Monoclinic BiAs5S2Te7 from first principles

BiAs5S2Te7 was modelled from BiSb5S2Te7 (Cm; itself made from Sb2Te3 by substitution) by replacing Sb by As.

Method
We optimised the atoms and lattice with plane-wave rVV10 in our DFT code, keeping the symmetry. We then ran the hybrid HSE06+D3(BJ) (our DFT code) on the result.

Computing times, on virtual CPUs of a shared AMD EPYC server
Method | k-points | One run
rVV10 (our DFT code) | 7×3×7 | 2.5 min on 2 CPUs
r2SCAN+D3(BJ) (VASP) | 7×3×7 | not given
TASK (GPAW) | 7×3×7 | not given
HISS (our DFT code) | 4×2×4 | 94 s on 4 CPUs
HSE06+D3(BJ) (our DFT code) | 4×2×4 | 88 s on 4 CPUs
One run is the wall time to compute the 15-atom cell from scratch, at fixed geometry with those k-points, plus any analysis of its bands, orbitals and charges, which differs between methods.

Spin-orbit coupling is left out of the properties listed below, though the crystal holds Bi and Te. The formation energy's elemental references include the S8 molecule. The geometry comes from the rVV10 functional, which tends to make lattice constants too large, by up to about 3%.

Structure
data_BiAs5S2Te7
_symmetry_space_group_name_H-M 'Cm'
_symmetry_Int_Tables_number 8
_cell_length_a 21.516
_cell_length_b 4.126
_cell_length_c 10.066
_cell_angle_alpha 90
_cell_angle_beta 102.74
_cell_angle_gamma 90
loop_
_atom_site_label
_atom_site_fract_x
_atom_site_fract_y
_atom_site_fract_z
S1 0.4192 0 0.665
S2 0.6687 0 0.9976
As1 0.8665 0 0.7971
As2 0.1257 0 0.1647
As3 0.1947 0 0.8249
As4 0.4676 0 0.2071
As5 0.5228 0 0.7923
Te1 0.7364 0 0.6601
Te2 0.9342 0 0.3713
Te3 0.0024 0 0.001
Te4 0.0756 0 0.6403
Te5 0.2581 0 0.3779
Te6 0.3413 0 0.9761
Te7 0.598 0 0.3385
Bi1 0.7887 0 0.1863

Stability
At 0 K, rVV10 finds it unstable, with imaginary vibration at the zone centre (down to 55i cm⁻¹).

Properties
Band gap (eV): rVV10 gives 0.27, HSE06+D3(BJ) gives 0.58
Formation energy (eV/atom): rVV10 gives −0.052
Volume per atom (Å³): rVV10 gives 29.06